SrPbGe (Pnma)

This crystal was modelled from SrMgSi (Pnma) by replacing Mg by Pb, then replacing Si by Ge.

r2SCAN: meta-GGA DFT (VASP), gave the structure
HSE06: hybrid DFT (VASP), at the r2SCAN geometry
PBEsol: plane-wave DFT (VASP), relaxed for itself
MACE-MPA-0: machine-learned potential, relaxed for itself

Computing times, on virtual CPUs of a shared Intel Xeon server
Method | k-points | One run
r2SCAN (VASP) | 4×7×3 | 3.3 min on 8 CPUs
PBEsol (VASP) | 4×7×3 | 1.7 min on 6 CPUs
HSE06 (VASP) | 4×8×4 | 79 min on 16 CPUs
MACE-MPA-0 | n/a | under 1 s on 1 CPU
One run is the wall time to compute the 12-atom cell from scratch, at fixed geometry with those k-points, plus any analysis of its bands, orbitals and charges, which differs between methods. HSE06 (VASP) takes its exact exchange from every second k-point along each axis.

HSE06 tends to make a metal's bands too wide and its moments too large, so a GGA is often nearer to measurement. The density of states is a broadened average over interpolated bands, and can be 20% or more from the value at the Fermi level itself. The k-mesh alone can make changes of about 3% in the density of states, so its trend here is hardly resolved.

The crystal is orthorhombic, Pnma (No. 62), with a = 7.736 Å, b = 4.631 Å, c = 9.925 Å. Its sites are Pb 4c (0.162, 1/4, 0.433); Ge 4c (0.278, 1/4, 0.114); Sr 4c (0.016, 1/4, 0.816).

Property | Method and value
Formation energy (eV/atom) | r2SCAN gives −0.433, PBEsol gives −0.400, MACE-MPA-0 gives −0.371
Volume per atom (Å³) | r2SCAN gives 29.63, PBEsol gives 28.59, MACE-MPA-0 gives 29.89
Bulk modulus (GPa) | MACE-MPA-0 gives 36
Density of states within 0.4 eV of E_F (states/eV per atom) | r2SCAN gives 0.50, HSE06 gives 0.39, PBEsol gives 0.54

It has no band gap in r2SCAN, and the states at the Fermi level are mainly Pb p, Sr d and Ge p. It has none in HSE06 either. r2SCAN-L in the program VASP has no result, as it failed a test of convergence.

At 0 K, MACE-MPA-0 finds no imaginary vibration in a supercell of 48 atoms.